V9TiRe2 (Cmmm)

This crystal was modelled from V3Cr (P4/mmm) by replacing Cr by Re, then replacing 33.3% of the Re by Ti in an ordered pattern.

How was it computed?
We optimised the atoms and lattice with plane-wave PBEsol in our DFT code, keeping the symmetry. For comparison we relaxed it with the hybrid HSE06 (our DFT code), the machine-learned potential PET-OMat-S and r2SCAN (our DFT code).

Computing times, on virtual CPUs of a shared Intel Xeon server
Method | k-points | One run
PBEsol (our DFT code) | 7×5×7 | 92 s on 1 CPU
OFR2 (VASP) | 7×5×7 | not given
r2SCAN (our DFT code) | 7×5×7 | 1.7 min on 1 CPU
HSE06 (our DFT code) | 7×5×7 | 1.7 min on 8 CPUs
PET-OMat-S | n/a | under 1 s on 1 CPU
One run is the wall time to compute the 12-atom cell from scratch, at fixed geometry with those k-points, plus any analysis of its bands, orbitals and charges, which differs between methods.

HSE06 tends to make a metal's bands too wide and its moments too large, so a GGA is often nearer to measurement. The density of states is a broadened average over interpolated bands, and can be 20% or more from the value at the Fermi level itself.

Where are the atoms?
The crystal is orthorhombic (Cmmm). Its primitive cell in POSCAR format:
V9TiRe2
1.0
-3.0107 -3.0107 0
0 0 -5.9499
5.9758 -2.9652 0
V Ti Re
9 1 2
Direct
0 0 0
0.3334 0 0.6668
0.6666 0 0.3332
0.5 0.7555 0
0.8309 0.7546 0.6617
0.1691 0.7546 0.3383
0.5 0.2445 0
0.8309 0.2454 0.6617
0.1691 0.2454 0.3383
0 0.5 0
0.3349 0.5 0.6697
0.6651 0.5 0.3303

What is known of its stability?
At 0 K, PBEsol finds no imaginary vibration at the zone centre.

What does the calculation predict?
Property | PBEsol | HSE06 | PET-OMat-S | r2SCAN
Formation energy (eV/atom) | −0.156 | −0.199 | −0.154 | −0.178
Volume per atom (Å³) | 13.35 | 13.45 | 13.83 | 13.64
Bulk modulus (GPa) | 221 | n/a | 193 | 217
Density of states within 0.4 eV of E_F (states/eV per atom) | 1.25 | 0.97 | n/a | 1.24
Shear modulus (GPa) | 60 | n/a | 35 | 52
Debye temperature from elasticity (K) | 364 | n/a | 282 | 341

It has no band gap in PBEsol, and the states at the Fermi level are mainly V d. It has none in HSE06 either.